Relaxed structures: SnWO5

Hydrostatic pressure was applied to SnWO5. The atoms and the lattice relaxed at each pressure.

SnWO5 (Pmn21), unstable to distortion according to a learned potential, relaxed in PBE (SIESTA):
{"group": "Pmn2_1", "cell": {"a": 3.803, "b": 3.887, "c": 13.918}, "sites": [["O", "2a", 0, 0.001, 0.2911], ["O", "2a", 0, 0.0105, 0.6649], ["O", "2a", 0, 0.4803, 0.1481], ["O", "2a", 0, 0.4905, 0.8867], ["O", "2a", 0, 0.9861, 0.0136], ["Sn", "2a", 0, 0.9896, 0.8548], ["W", "2a", 0, 0.9399, 0.1408]]}

SnWO5 (Pmn21), at 3 GPa, relaxed in r2SCAN (VASP):
{"group": "Pmn2_1", "cell": {"a": 3.786, "b": 3.853, "c": 13.275}, "sites": [["O", "2a", 0, 0.0159, 0.6694], ["O", "2a", 0, 0.4754, 0.1508], ["O", "2a", 0, 0.4944, 0.8636], ["O", "2a", 0, 0.9875, 0.013], ["O", "2a", 0, 0.9974, 0.2986], ["Sn", "2a", 0, 0.9935, 0.8577], ["W", "2a", 0, 0.9346, 0.1468]]}

SnWO5 (Pmn21), at 3 GPa, relaxed in PBEsol (VASP):
{"group": "Pmn2_1", "cell": {"a": 3.781, "b": 3.841, "c": 13.342}, "sites": [["O", "2a", 0, 0.014, 0.6684], ["O", "2a", 0, 0.4769, 0.1503], ["O", "2a", 0, 0.4954, 0.8682], ["O", "2a", 0, 0.9882, 0.0126], ["O", "2a", 0, 0.9971, 0.2974], ["Sn", "2a", 0, 0.9947, 0.8573], ["W", "2a", 0, 0.9418, 0.1459]]}

SnWO5 (Pmn21), at 3 GPa, relaxed in PBE (SIESTA):
{"group": "Pmn2_1", "cell": {"a": 3.785, "b": 3.865, "c": 13.792}, "sites": [["O", "2a", 0, 0.0004, 0.2916], ["O", "2a", 0, 0.0093, 0.6655], ["O", "2a", 0, 0.4791, 0.1482], ["O", "2a", 0, 0.4906, 0.8864], ["O", "2a", 0, 0.9869, 0.0127], ["Sn", "2a", 0, 0.9896, 0.8546], ["W", "2a", 0, 0.9412, 0.1409]]}

SnWO5 (Pmn21), at 6 GPa, relaxed in r2SCAN (VASP):
{"group": "Pmn2_1", "cell": {"a": 3.771, "b": 3.836, "c": 13.184}, "sites": [["O", "2a", 0, 0.0166, 0.6698], ["O", "2a", 0, 0.4726, 0.1509], ["O", "2a", 0, 0.4942, 0.8629], ["O", "2a", 0, 0.987, 0.0126], ["O", "2a", 0, 0.9969, 0.2991], ["Sn", "2a", 0, 0.9933, 0.8576], ["W", "2a", 0, 0.9335, 0.147]]}

SnWO5 (Pmn21), at 6 GPa, relaxed in PBE (SIESTA):
{"group": "Pmn2_1", "cell": {"a": 3.768, "b": 3.847, "c": 13.676}, "sites": [["O", "2a", 0, 0.0123, 0.6661], ["O", "2a", 0, 0.4739, 0.1482], ["O", "2a", 0, 0.4893, 0.8863], ["O", "2a", 0, 0.9845, 0.012], ["O", "2a", 0, 0.9987, 0.2919], ["Sn", "2a", 0, 0.9881, 0.8544], ["W", "2a", 0, 0.9377, 0.141]]}

SnWO5 (Pmn21), at 9 GPa, relaxed in r2SCAN (VASP):
{"group": "Pmn2_1", "cell": {"a": 3.758, "b": 3.822, "c": 13.098}, "sites": [["O", "2a", 0, 0.0172, 0.6702], ["O", "2a", 0, 0.4698, 0.151], ["O", "2a", 0, 0.4938, 0.8622], ["O", "2a", 0, 0.9862, 0.0122], ["O", "2a", 0, 0.9964, 0.2996], ["Sn", "2a", 0, 0.9928, 0.8575], ["W", "2a", 0, 0.9321, 0.1473]]}

SnWO5 (Pmn21), at 9 GPa, relaxed in PBEsol (VASP):
{"group": "Pmn2_1", "cell": {"a": 3.752, "b": 3.811, "c": 13.15}, "sites": [["O", "2a", 0, 0.0156, 0.6694], ["O", "2a", 0, 0.4711, 0.1505], ["O", "2a", 0, 0.4945, 0.8668], ["O", "2a", 0, 0.9864, 0.0117], ["O", "2a", 0, 0.996, 0.2984], ["Sn", "2a", 0, 0.9937, 0.8569], ["W", "2a", 0, 0.9384, 0.1463]]}

SnWO5 (Pmn21), at 9 GPa, relaxed in PBE (SIESTA):
{"group": "Pmn2_1", "cell": {"a": 3.751, "b": 3.83, "c": 13.577}, "sites": [["O", "2a", 0, 0.0126, 0.6666], ["O", "2a", 0, 0.4714, 0.1483], ["O", "2a", 0, 0.4887, 0.8861], ["O", "2a", 0, 0.9838, 0.0114], ["O", "2a", 0, 0.9976, 0.2923], ["Sn", "2a", 0, 0.9874, 0.8542], ["W", "2a", 0, 0.9369, 0.141]]}
